Crystal record: PdGa4Al (I4/mcm)

The starting structure is a calculated one from the Alexandria database (agm005920924).

Method
r2SCAN: meta-GGA DFT (our DFT code), gave the structure
PBEsol: plane-wave DFT (GPAW), relaxed for itself
PET-OMat-S: machine-learned potential, relaxed for itself
HISS: hybrid DFT (our DFT code), relaxed for itself

Computing times, on virtual CPUs of a shared Intel Xeon server
Method | k-points | One run
r2SCAN (our DFT code) | 7×7×7 | 2.9 min on 1 CPU
r2SCAN (VASP) | 7×7×7 | not given
PBEsol (GPAW) | 7×7×7 | not given
rSCAN (GPAW) | 7×7×7 | not given
SCAN+rVV10 (VASP) | 7×7×7 | not given
HISS (our DFT code) | 7×7×7 | 2.6 min on 12 CPUs
HSE06 (our DFT code) | 7×7×7 | 1.7 min on 12 CPUs
PET-OMat-S | n/a | under 1 s on 1 CPU
One run is the wall time to compute the 12-atom cell from scratch, at fixed geometry with those k-points, plus any analysis of its bands, orbitals and charges, which differs between methods.

HISS tends to make a metal's bands too wide and its moments too large, so a GGA is often nearer to measurement. HISS is a doubly range-separated hybrid on PBE, with exact exchange only at middle range. The density of states is a broadened average over interpolated bands, and can be 20% or more from the value at the Fermi level itself.

Structure
The crystal is tetragonal (I4/mcm). Its primitive cell in POSCAR format:
PdGa4Al
1.0
-3.1953 3.1953 4.9544
3.1953 -3.1953 4.9544
3.1953 3.1953 -4.9544
Al Ga Pd
2 8 2
Direct
0 0 0
0.5 0.5 0
0.7841 0.2841 0.7908
0.2159 0.7159 0.2092
0.2841 0.4933 0.5
0.7159 0.5067 0.5
0.4933 0.9933 0.2092
0.5067 0.0067 0.7908
0.9933 0.7841 0.5
0.0067 0.2159 0.5
0.25 0.25 0
0.75 0.75 0

Properties
Property | Method and value
Formation energy (eV/atom) | r2SCAN gives −0.264, PBEsol gives −0.317, PET-OMat-S gives −0.277
Bulk modulus (GPa) | PET-OMat-S gives 77, HISS gives 95
Density of states within 0.4 eV of E_F (states/eV per atom) | r2SCAN gives 0.21, PBEsol gives 0.24, HISS gives 0.17
Shear modulus (GPa) | PET-OMat-S gives 35

Stability
At 0 K, rVV10 in our DFT code finds no imaginary vibration at the zone centre.